Relaxed structures: ZrReSi

Films of ZrReSi with (10-10) faces were cut to different thicknesses. Each has the bulk's composition, and bare surfaces. Indices refer to the conventional cell of the ordered crystal (P-62m). The in-plane lattice was held at the bulk's, and all atoms relaxed.

ZrReSi (P-62m), relaxed in PBEsol:
{"group": "P-62m", "cell": {"a": 6.936, "c": 3.401}, "sites": [["Re", "3f", 0, 0.7455, 0], ["Si", "1b", 0, 0, 0.5], ["Si", "2c", "1/3", "2/3", 0], ["Zr", "3g", 0, 0.4041, 0.5]]}

The (10-10) surface of ZrReSi (P-62m), 6.0 Å film, relaxed in PBEsol:
9
Lattice="6.9358 0 0 0 3.4018 0 0 0 17.8496" pbc="T T F"
Zr 4.794 1.701 6.634
Si 0.064 0 6.83
Re 2.579 0 7.472
Re 5.267 0 8.925
Zr 0.674 1.701 8.925
Si 3.463 1.701 8.925
Re 2.579 0 10.378
Si 0.064 0 11.02
Zr 4.794 1.701 11.215

The (10-10) surface of ZrReSi (P-62m), 12.0 Å film, relaxed in PBEsol:
18
Lattice="6.9358 0 0 0 3.4018 0 0 0 23.8567" pbc="T T F"
Zr 4.798 1.701 6.635
Si 0.072 0 6.838
Re 2.587 0 7.451
Re 5.246 0 8.908
Zr 0.667 1.701 8.935
Si 3.443 1.701 8.946
Re 2.586 0 10.467
Si 0.002 0 10.931
Zr 4.875 1.701 11.342
Zr 1.407 1.701 12.515
Si 3.47 0 12.925
Re 6.054 0 13.389
Re 1.778 0 14.949
Zr 4.135 1.701 14.921
Si 6.911 1.701 14.911
Re 6.054 0 16.406
Si 3.54 0 17.019
Zr 1.33 1.701 17.222

The (10-10) surface of ZrReSi (P-62m), 18.0 Å film, relaxed in PBEsol:
27
Lattice="6.9358 0 0 0 3.4018 0 0 0 29.8638" pbc="T T F"
Zr 4.797 1.701 6.635
Si 0.072 0 6.835
Re 2.587 0 7.449
Re 5.247 0 8.908
Zr 0.669 1.701 8.935
Si 3.446 1.701 8.947
Re 2.587 0 10.464
Si 0.003 0 10.932
Zr 4.869 1.701 11.35
Zr 1.404 1.701 12.513
Si 3.466 0 12.931
Re 6.052 0 13.402
Re 1.761 0 14.932
Zr 4.134 1.701 14.932
Si 6.933 1.701 14.932
Re 6.052 0 16.462
Si 3.466 0 16.933
Zr 1.404 1.701 17.351
Zr 4.869 1.701 18.514
Si 0.003 0 18.932
Re 2.587 0 19.4
Zr 0.669 1.701 20.929
Si 3.446 1.701 20.917
Re 5.247 0 20.955
Re 2.587 0 22.414
Si 0.072 0 23.028
Zr 4.797 1.701 23.229
